Monoclinic TaNb3Co2Si4 from first principles

This crystal was modelled from Nb2NiSi2 (Immm) by replacing 25% of the Nb by Ta in an ordered pattern, then replacing Ni by Co.

We optimised the atoms and lattice with plane-wave r2SCAN, keeping the symmetry. For comparison we relaxed it with the hybrid HSE06, PBEsol and the machine-learned potential PET-OMat-S.

Computing times, on virtual CPUs of a shared AMD EPYC server
Method | k-points | One run
r2SCAN | 7×7×7 | 2.4 min on 1 CPU
PBEsol | 7×7×7 | 91 s on 1 CPU
r2SCAN+rVV10 | 7×7×7 | 1.8 min on 1 CPU
HSE06 | 7×7×7 | 94 s on 8 CPUs
PET-OMat-S | n/a | under 1 s on 1 CPU
One run is the wall time to compute the 10-atom cell from scratch, at fixed geometry with those k-points, plus any analysis of its bands, orbitals and charges, which differs between methods.

The properties listed below are for a state with no moment on Co. HSE06 tends to make a metal's bands too wide and its moments too large, so a GGA is often nearer to measurement. The density of states is a broadened average over interpolated bands, and can be 20% or more from the value at the Fermi level itself.

Property | r2SCAN | HSE06 | PBEsol | PET-OMat-S
Formation energy (eV/atom) | −0.680 | −0.654 | −0.757 | −0.694
Volume per atom (Å³) | 13.97 | 13.82 | 13.83 | 14.26
Bulk modulus (GPa) | n/a | n/a | n/a | 205
Density of states at E_F (states/eV per atom) | 0.59 | 0.42 | 0.62 | n/a

It has no band gap in r2SCAN, and the states at the Fermi level are mainly Co d and Nb d. It has none in HSE06 either.

At 0 K, PET-OMat-S finds no imaginary vibration in a supercell of 80 atoms.

The crystal is monoclinic (Cm). Its primitive cell in POSCAR format:
TaNb3Co2Si4
1.0
1.7945 -2.5078 -3.8803
-1.7945 -2.5078 3.8803
-5.3837 -2.5078 -3.8803
Si Co Ta Nb
4 2 1 3
Direct
0.7366 0.7361 0.0001
0.2366 0.7369 0.4999
0.2638 0.2632 0.0001
0.7631 0.2634 0.4999
0.2497 0.9998 0.7505
0.7499 0.001 0.2491
0.8514 0.2978 0.8508
0.3504 0.2985 0.3511
0.6486 0.7016 0.6499
0.1499 0.7015 0.1486